Monoclinic La4Pd3Rh from first principles

La4Pd3Rh was derived from LaRh (Cmcm) by replacing 75% of the Rh by Pd in an ordered pattern, then rearranging the Pd and Rh atoms into a pattern of space group Cc.

Structure relaxed by r2SCAN in our DFT code. Also run on that structure: the hybrid HSE06 (our DFT code). Relaxed separately: PBEsol (our DFT code) and the machine-learned potential PET-MAD-S 1.6.

Computing times, on virtual CPUs of a shared AMD EPYC server
Method | k-points | One run
r2SCAN (our DFT code) | 5×5×5 | 3.2 min on 2 CPUs
r2SCAN (VASP) | 5×5×5 | not given
PBEsol (our DFT code) | 5×5×5 | 1.9 min on 2 CPUs
HSE06 (our DFT code) | 5×5×5 | 3.5 min on 16 CPUs
PET-MAD-S 1.6 | n/a | under 1 s on 1 CPU
One run is the wall time to compute the 16-atom cell from scratch, at fixed geometry with those k-points, plus any analysis of its bands, orbitals and charges, which differs between methods.

To within 0.02 Å, the relaxed crystal has the higher symmetry Imm2. In a test of crystals so near a higher symmetry, about one in twenty had stopped over 1 meV per atom short of its minimum. HSE06 tends to make a metal's bands too wide and its moments too large, so a GGA is often nearer to measurement. The density of states is a broadened average over interpolated bands, and can be 20% or more from the value at the Fermi level itself. The k-mesh alone can make changes of about 3% in the density of states, so its trend here is hardly resolved.

The crystal is monoclinic (Cm). Its 16-atom cell in POSCAR format:
La4Pd3Rh
1.0
1.9884 5.5797 4.5341
1.9884 5.5797 -4.5341
-7.9462 -0.0038 0
Pd Rh La
6 2 8
Direct
0.2899 0.5357 0.7066
0.7857 0.0399 0.2066
0.2899 0.5357 0.2066
0.7857 0.0399 0.7066
0.2115 0.9615 0.793
0.2115 0.9615 0.293
0.7213 0.4713 0.2979
0.7213 0.4713 0.7979
0.9946 0.2718 0.5664
0.5218 0.7446 0.0664
0.5218 0.7446 0.5664
0.9946 0.2718 0.0664
0.487 0.237 0.9314
0.9883 0.7383 0.4318
0.9883 0.7383 0.9318
0.487 0.237 0.4314

At 0 K, PET-MAD-S 1.6 finds no imaginary vibration at the zone centre.

Method | Formation energy (eV/atom) | Volume per atom (Å³) | Bulk modulus (GPa) | Density of states within 0.4 eV of E_F (states/eV per atom)
r2SCAN | −0.847 | 25.12 | n/a | 0.68
HSE06 | n/a | n/a | n/a | 0.59
PBEsol | −0.756 | 24.05 | n/a | 0.70
PET-MAD-S 1.6 | −0.853 | 24.58 | 58 | n/a

It has no band gap in r2SCAN. It has none in HSE06 either.